Relaxed structures: HgGa2Se4

A uniaxial stress strained HgGa2Se4 along [001]. Positive strain is tensile. The atoms and the rest of the lattice relaxed, so that the only stress is the imposed one.

HgGa2Se4 (I-4), +1% uniaxial strain along [001], relaxed in r2SCAN (VASP):
{"group": "I-4", "cell": {"a": 5.788, "c": 10.956}, "sites": [["Ga", "2b", 0, 0, 0.5], ["Ga", "2c", 0, 0.5, 0.25], ["Hg", "2a", 0, 0, 0], ["Se", "8g", 0.2249, 0.7633, 0.6386]]}

HgGa2Se4 (I-4), +1% uniaxial strain along [001], relaxed in PBEsol (GPAW):
{"group": "I-4", "cell": {"a": 5.712, "c": 10.951}, "sites": [["Ga", "2b", 0, 0, 0.5], ["Ga", "2c", 0, 0.5, 0.25], ["Hg", "2a", 0, 0, 0], ["Se", "8g", 0.2198, 0.754, 0.6408]]}

HgGa2Se4 (I-4), +2% uniaxial strain along [001], relaxed in r2SCAN (VASP):
{"group": "I-4", "cell": {"a": 5.765, "c": 11.064}, "sites": [["Ga", "2b", 0, 0, 0.5], ["Ga", "2c", 0, 0.5, 0.25], ["Hg", "2a", 0, 0, 0], ["Se", "8g", 0.2248, 0.7631, 0.6382]]}

HgGa2Se4 (I-4), +2% uniaxial strain along [001], relaxed in PBEsol (GPAW):
{"group": "I-4", "cell": {"a": 5.69, "c": 11.06}, "sites": [["Ga", "2b", 0, 0, 0.5], ["Ga", "2c", 0, 0.5, 0.25], ["Hg", "2a", 0, 0, 0], ["Se", "8g", 0.2196, 0.7538, 0.6404]]}

HgGa2Se4 (I-4), +3% uniaxial strain along [001], relaxed in r2SCAN (VASP):
{"group": "I-4", "cell": {"a": 5.744, "c": 11.173}, "sites": [["Ga", "2b", 0, 0, 0.5], ["Ga", "2c", 0, 0.5, 0.25], ["Hg", "2a", 0, 0, 0], ["Se", "8g", 0.2246, 0.7628, 0.6379]]}

HgGa2Se4 (I-4), +3% uniaxial strain along [001], relaxed in PBEsol (GPAW):
{"group": "I-4", "cell": {"a": 5.669, "c": 11.168}, "sites": [["Ga", "2b", 0, 0, 0.5], ["Ga", "2c", 0, 0.5, 0.25], ["Hg", "2a", 0, 0, 0], ["Se", "8g", 0.2194, 0.7535, 0.64]]}

HgGa2Se4 (I-4), +3% uniaxial strain along [001], other dimensions held, relaxed in r2SCAN (VASP):
{"group": "I-4", "cell": {"a": 5.811, "c": 11.173}, "sites": [["Ga", "2b", 0, 0, 0.5], ["Ga", "2c", 0, 0.5, 0.25], ["Hg", "2a", 0, 0, 0], ["Se", "8g", 0.2273, 0.766, 0.6369]]}

HgGa2Se4 (I-4), +3% uniaxial strain along [001], other dimensions held, relaxed in PBEsol (GPAW):
{"group": "I-4", "cell": {"a": 5.735, "c": 11.168}, "sites": [["Ga", "2b", 0, 0, 0.5], ["Ga", "2c", 0, 0.5, 0.25], ["Hg", "2a", 0, 0, 0], ["Se", "8g", 0.2225, 0.7569, 0.639]]}
